Relaxed structures: CoPtNiSi6

One point defect at a time was put into CoPtNiSi6: Ni vacancy; Pt vacancy. The perfect cell has 36 atoms. Its lattice was held, and the atoms relaxed.

CoPtNiSi6 (P3m1), relaxed in MS-PBEl (VASP):
{"group": "P3m1", "cell": {"a": 3.847, "c": 9.697}, "sites": [["Co", "1a", 0, 0, 0.0063], ["Ni", "1b", "1/3", "2/3", 0.3278], ["Pt", "1c", "2/3", "1/3", 0.6658], ["Si", "1a", 0, 0, 0.2405], ["Si", "1a", 0, 0, 0.7737], ["Si", "1b", "1/3", "2/3", 0.0829], ["Si", "1b", "1/3", "2/3", 0.5655], ["Si", "1c", "2/3", "1/3", 0.4049], ["Si", "1c", "2/3", "1/3", 0.9324]]}

A neutral Ni vacancy in CoPtNiSi6 (P3m1), 36-atom cell, relaxed in r2SCAN (VASP):
{"group": "P3m1", "cell": {"a": 7.676, "c": 9.685}, "sites": [["Co", "1b", "1/3", "2/3", 0.002], ["Co", "3d", 0.3314, 0.1657, 0.01], ["Ni", "3d", 0.0008, 0.5004, 0.3282], ["Pt", "1c", "2/3", "1/3", 0.673], ["Pt", "3d", 0.1651, 0.3301, 0.6648], ["Si", "1a", 0, 0, 0.0896], ["Si", "1a", 0, 0, 0.5382], ["Si", "1b", "1/3", "2/3", 0.2394], ["Si", "1b", "1/3", "2/3", 0.7704], ["Si", "1c", "2/3", "1/3", 0.4071], ["Si", "1c", "2/3", "1/3", 0.9365], ["Si", "3d", 0.0004, 0.5002, 0.0838], ["Si", "3d", 0.1602, 0.3203, 0.4003], ["Si", "3d", 0.166, 0.332, 0.9323], ["Si", "3d", 0.3269, 0.1635, 0.2441], ["Si", "3d", 0.3307, 0.1654, 0.7771], ["Si", "3d", 0.5002, 0.0005, 0.5649]]}

A neutral Ni vacancy in CoPtNiSi6 (P3m1), 36-atom cell, relaxed in PBEsol (VASP):
{"group": "P3m1", "cell": {"a": 7.679, "c": 9.683}, "sites": [["Co", "1b", "1/3", "2/3", 0.0018], ["Co", "3d", 0.3313, 0.1656, 0.0098], ["Ni", "3d", 0.0007, 0.5003, 0.3281], ["Pt", "1c", "2/3", "1/3", 0.6736], ["Pt", "3d", 0.1649, 0.3298, 0.6645], ["Si", "1a", 0, 0, 0.0904], ["Si", "1a", 0, 0, 0.5408], ["Si", "1b", "1/3", "2/3", 0.24], ["Si", "1b", "1/3", "2/3", 0.7695], ["Si", "1c", "2/3", "1/3", 0.4064], ["Si", "1c", "2/3", "1/3", 0.9368], ["Si", "3d", 0.0005, 0.5003, 0.0838], ["Si", "3d", 0.1596, 0.3192, 0.3993], ["Si", "3d", 0.1661, 0.3321, 0.9325], ["Si", "3d", 0.3257, 0.1629, 0.2447], ["Si", "3d", 0.3305, 0.1652, 0.7763], ["Si", "3d", 0.5003, 0.0007, 0.5655]]}

A neutral Ni vacancy in CoPtNiSi6 (P3m1), 36-atom cell, relaxed in MS-PBEl (VASP):
{"group": "P3m1", "cell": {"a": 7.694, "c": 9.697}, "sites": [["Co", "1b", "1/3", "2/3", 0.0011], ["Co", "3d", 0.3306, 0.1653, 0.01], ["Ni", "3d", 0.0005, 0.5002, 0.3285], ["Pt", "1c", "2/3", "1/3", 0.675], ["Pt", "3d", 0.1649, 0.3298, 0.6636], ["Si", "1a", 0, 0, 0.0917], ["Si", "1a", 0, 0, 0.5404], ["Si", "1b", "1/3", "2/3", 0.2401], ["Si", "1b", "1/3", "2/3", 0.7681], ["Si", "1c", "2/3", "1/3", 0.4074], ["Si", "1c", "2/3", "1/3", 0.9373], ["Si", "3d", 0.0003, 0.5001, 0.0839], ["Si", "3d", 0.1583, 0.3167, 0.3988], ["Si", "3d", 0.166, 0.3319, 0.9317], ["Si", "3d", 0.3239, 0.1619, 0.2451], ["Si", "3d", 0.3299, 0.1649, 0.7757], ["Si", "3d", 0.5006, 0.0012, 0.5665]]}

A neutral Pt vacancy in CoPtNiSi6 (P3m1), 36-atom cell, relaxed in r2SCAN (VASP):
{"group": "P3m1", "cell": {"a": 7.676, "c": 9.685}, "sites": [["Co", "1c", "2/3", "1/3", 0.0157], ["Co", "3d", 0.1649, 0.3299, 0.9998], ["Ni", "1b", "1/3", "2/3", 0.3189], ["Ni", "3d", 0.3266, 0.1633, 0.3323], ["Pt", "3d", 0.5007, 0.0014, 0.6637], ["Si", "1a", 0, 0, 0.422], ["Si", "1a", 0, 0, 0.9248], ["Si", "1b", "1/3", "2/3", 0.0742], ["Si", "1b", "1/3", "2/3", 0.5584], ["Si", "1c", "2/3", "1/3", 0.2512], ["Si", "1c", "2/3", "1/3", 0.7797], ["Si", "3d", 0.0002, 0.5001, 0.9302], ["Si", "3d", 0.1537, 0.3074, 0.7632], ["Si", "3d", 0.1653, 0.3307, 0.2379], ["Si", "3d", 0.2962, 0.1481, 0.5809], ["Si", "3d", 0.33, 0.165, 0.0842], ["Si", "3d", 0.5001, 0.0003, 0.404]]}

A neutral Pt vacancy in CoPtNiSi6 (P3m1), 36-atom cell, relaxed in PBEsol (VASP):
{"group": "P3m1", "cell": {"a": 7.679, "c": 9.683}, "sites": [["Co", "1c", "2/3", "1/3", 0.0152], ["Co", "3d", 0.165, 0.33, 0.9999], ["Ni", "1b", "1/3", "2/3", 0.3193], ["Ni", "3d", 0.3271, 0.1636, 0.3321], ["Pt", "3d", 0.5007, 0.0015, 0.6641], ["Si", "1a", 0, 0, 0.4194], ["Si", "1a", 0, 0, 0.9258], ["Si", "1b", "1/3", "2/3", 0.0745], ["Si", "1b", "1/3", "2/3", 0.5598], ["Si", "1c", "2/3", "1/3", 0.2506], ["Si", "1c", "2/3", "1/3", 0.7784], ["Si", "3d", 0.0001, 0.5001, 0.9301], ["Si", "3d", 0.1533, 0.3066, 0.7628], ["Si", "3d", 0.1655, 0.331, 0.2383], ["Si", "3d", 0.2948, 0.1474, 0.5814], ["Si", "3d", 0.3305, 0.1653, 0.0839], ["Si", "3d", 0.5002, 0.0003, 0.4044]]}

A neutral Pt vacancy in CoPtNiSi6 (P3m1), 36-atom cell, relaxed in MS-PBEl (VASP):
{"group": "P3m1", "cell": {"a": 7.694, "c": 9.697}, "sites": [["Co", "1a", 0, 0, 0.016], ["Co", "3d", 0.0037, 0.5018, 0.999], ["Ni", "1c", "2/3", "1/3", 0.3192], ["Ni", "3d", 0.1703, 0.3406, 0.333], ["Pt", "3d", 0.3317, 0.1659, 0.6636], ["Si", "1a", 0, 0, 0.2517], ["Si", "1a", 0, 0, 0.778], ["Si", "1b", "1/3", "2/3", 0.4245], ["Si", "1b", "1/3", "2/3", 0.9226], ["Si", "1c", "2/3", "1/3", 0.074], ["Si", "1c", "2/3", "1/3", 0.5606], ["Si", "3d", 0.0031, 0.5015, 0.2378], ["Si", "3d", 0.0267, 0.5133, 0.7618], ["Si", "3d", 0.1685, 0.337, 0.0843], ["Si", "3d", 0.1856, 0.3711, 0.5825], ["Si", "3d", 0.3328, 0.1664, 0.4045], ["Si", "3d", 0.3335, 0.1668, 0.9295]]}
